Relaxed structures: BiSbSeTe2

Sheets with different numbers of (001) layers were taken from layered BiSbSeTe2, stacked as in the bulk. Indices refer to the conventional cell of the ordered crystal (P2/m). On the hexagonal axes of the simpler crystal in which Sb and Bi aren't told apart, (001) is of the type {0001}. Each sheet stands free in vacuum, and its atoms and in-plane lattice relaxed.

BiSbSeTe2 (P2/m), relaxed in PBE+D3(BJ) (GPAW):
{"group": "P2/m", "cell": {"a": 7.355, "b": 4.237, "c": 10.115, "beta": 104.14}, "sites": [["Bi", "2n", 0.3936, 0.5, 0.6849], ["Sb", "2m", 0.1039, 0, 0.3184], ["Se", "1f", 0, 0.5, 0.5], ["Se", "1g", 0.5, 0, 0.5], ["Te", "2m", 0.2798, 0, 0.866], ["Te", "2n", 0.2049, 0.5, 0.1417]]}

BiSbSeTe2 (P2/m), relaxed in rev-vdW-DF2 (CP2K):
{"group": "P2/m", "cell": {"a": 7.507, "b": 4.327, "c": 10.465, "beta": 103.91}, "sites": [["Bi", "2n", 0.3929, 0.5, 0.6819], ["Sb", "2m", 0.1049, 0, 0.3206], ["Se", "1f", 0, 0.5, 0.5], ["Se", "1g", 0.5, 0, 0.5], ["Te", "2m", 0.2785, 0, 0.8583], ["Te", "2n", 0.2081, 0.5, 0.1476]]}

A sheet of BiSbSeTe2 (P2/m), 1 layer, relaxed in rev-vdW-DF2 (CP2K):
10
Lattice="7.4556 0 0 0 4.2951 0 0 0 20.1806" pbc="T T F"
Te 5.054 0 6.438
Te 1.2 2.148 6.48
Bi 3.752 2.148 8.229
Sb 0.004 0 8.251
Se 2.503 0 10.09
Se 6.231 2.148 10.09
Sb 5.003 0 11.929
Bi 1.255 2.148 11.952
Te 7.408 0 13.743
Te 3.806 2.148 13.701

A sheet of BiSbSeTe2 (P2/m), 2 layers, relaxed in rev-vdW-DF2 (CP2K):
20
Lattice="7.4791 0 0 0 4.3097 0 0 0 30.0987" pbc="T T F"
Te 5.098 0 6.304
Te 1.229 2.155 6.347
Sb 0.031 0 8.109
Bi 3.792 2.155 8.088
Se 2.54 0 9.947
Se 6.274 2.155 9.943
Sb 5.043 0 11.772
Bi 1.282 2.155 11.8
Te 3.837 2.155 13.541
Te 7.462 0 13.6
Te 2.582 0 16.499
Te 6.208 2.155 16.558
Sb 5.002 0 18.326
Bi 1.284 2.155 18.299
Se 0.025 0 20.151
Se 3.771 2.155 20.155
Sb 2.535 0 21.99
Bi 6.253 2.155 22.011
Te 4.947 0 23.795
Te 1.336 2.155 23.752
